Computed properties of Ba8LaYN10 (P4)

This crystal was built from Ba4LaO5 (I4) by replacing 50% of the La by Y in an ordered pattern, then replacing O by N.

Structure relaxed by r2SCAN in the program VASP. Relaxed separately: PBEsol (Quantum ESPRESSO) and the machine-learned potential MACE-MPA-0.

Computing times, on virtual CPUs of a shared Intel Xeon server
Method | k-points | One run
r2SCAN (VASP) | 6×4×4 | not given
PBEsol (Quantum ESPRESSO) | 6×4×4 | 3.5 min on 16 CPUs
MACE-MPA-0 | n/a | under 1 s on 1 CPU
One run is the wall time to compute the 20-atom cell from scratch, at fixed geometry with those k-points, plus any analysis of its bands, orbitals and charges, which differs between methods.

The density of states is a broadened average over interpolated bands, and can be 20% or more from the value at the Fermi level itself.

data_Ba8LaYN10
_symmetry_space_group_name_H-M 'P4'
_symmetry_Int_Tables_number 75
_cell_length_a 8.45
_cell_length_b 8.45
_cell_length_c 5.921
_cell_angle_alpha 90
_cell_angle_beta 90
_cell_angle_gamma 90
loop_
_atom_site_label
_atom_site_fract_x
_atom_site_fract_y
_atom_site_fract_z
N1 0 0 0.9259
N2 0.5 0.5 0.5049
N3 0.2704 0.0755 0.4943
N4 0.2358 0.4054 0.0007
Ba1 0.2972 0.0882 0.0027
Ba2 0.2033 0.3953 0.4991
Y1 0 0 0.5346
La1 0.5 0.5 0.9969

At 0 K, MACE-MPA-0 finds no imaginary vibration in a supercell of 40 atoms.

Property | Method and value
Formation energy (eV/atom) | r2SCAN gives −0.427, PBEsol gives −0.345, MACE-MPA-0 gives −0.233
Volume per atom (Å³) | r2SCAN gives 21.14, PBEsol gives 20.53, MACE-MPA-0 gives 22.17
Bulk modulus (GPa) | MACE-MPA-0 gives 43
Density of states within 0.4 eV of E_F (states/eV per atom) | r2SCAN gives 0.98, PBEsol gives 1.01

It has no band gap in r2SCAN, and the states at the Fermi level are mainly N p.